Relaxed structures: Mo4Se5S3

In a sheet of Mo4Se5S3, a fraction x of the Mo atoms was replaced by Ta. Every composition used one cell of 12 atoms with 4 of these sites, and the atoms and the in-plane lattice relaxed.

A sheet of Mo4Se5S3, relaxed in PBEsol (GPAW):
12
Lattice="6.4295 0.0004 0 -3.2101 5.5708 0 0 0 16.4201" pbc="T T F"
Se 1.61 0.928 6.498
Se 3.218 3.714 6.529
S 4.822 0.928 6.698
S 0.003 3.715 6.698
Mo 0 0.016 8.21
Mo 3.215 0 8.211
Mo -1.591 2.778 8.211
Mo 1.596 2.777 8.21
S 1.609 0.928 9.716
Se 4.821 0.929 9.916
Se 0.002 3.716 9.916
Se 3.218 3.714 9.884

A sheet of TaMo3Se5S3, relaxed in PBEsol (GPAW):
12
Lattice="6.5298 0.001 0 -3.2597 5.6562 0 0 0 16.452" pbc="T T F"
Se 1.637 0.918 6.51
Se 3.295 3.783 6.55
S 4.894 0.942 6.742
S -0.02 3.785 6.725
Mo 0 0.022 8.225
Mo -1.61 2.817 8.236
Ta 1.62 2.82 8.222
Mo -0.001 5.653 8.231
S 1.633 0.919 9.727
Se 4.895 0.941 9.92
Se -0.014 3.785 9.941
Se 3.288 3.787 9.9

A sheet of Ta2Mo2Se5S3, relaxed in PBEsol (GPAW):
12
Lattice="6.6168 -0.0013 0 -3.3051 5.7322 0 0 0 16.4624" pbc="T T F"
Se 1.632 0.968 6.529
Se 3.285 3.835 6.577
S 4.977 0.945 6.732
S 0.017 3.814 6.732
Mo -0.001 0.031 8.23
Ta -1.622 2.849 8.232
Mo 1.629 2.851 8.23
Ta 0.019 5.723 8.228
S 1.638 0.965 9.713
Se 3.289 3.833 9.882
Se 4.983 0.941 9.954
Se 0.024 3.811 9.954

A sheet of Ta3MoSe5S3, relaxed in PBEsol (GPAW):
12
Lattice="6.6912 0.0004 0 -3.3408 5.7911 0 0 0 16.4728" pbc="T T F"
Se 1.662 0.951 6.511
Se 3.346 3.89 6.603
S 5.022 0.95 6.741
S -0.001 3.87 6.718
Mo 0.004 0.07 8.237
Ta -1.614 2.862 8.234
Ta 1.62 2.859 8.233
Ta 0.003 5.782 8.239
S 1.668 0.952 9.74
Se 3.351 3.889 9.865
Se 5.032 0.951 9.958
Se 0.007 3.862 9.977

A sheet of Ta4Se5S3, relaxed in PBEsol (GPAW):
12
Lattice="6.7504 0.0044 0 -3.3669 5.8508 0 0 0 16.4832" pbc="T T F"
Se 1.7 0.97 6.501
Se 3.379 3.905 6.604
S 5.047 0.968 6.734
S 0.006 3.922 6.734
Ta 3.37 0.005 8.248
Ta 0.007 0.078 8.241
Ta -1.616 2.887 8.234
Ta 1.628 2.883 8.241
S 1.699 0.971 9.759
Se 3.381 3.904 9.87
Se 5.056 0.974 9.975
Se 0.006 3.911 9.975
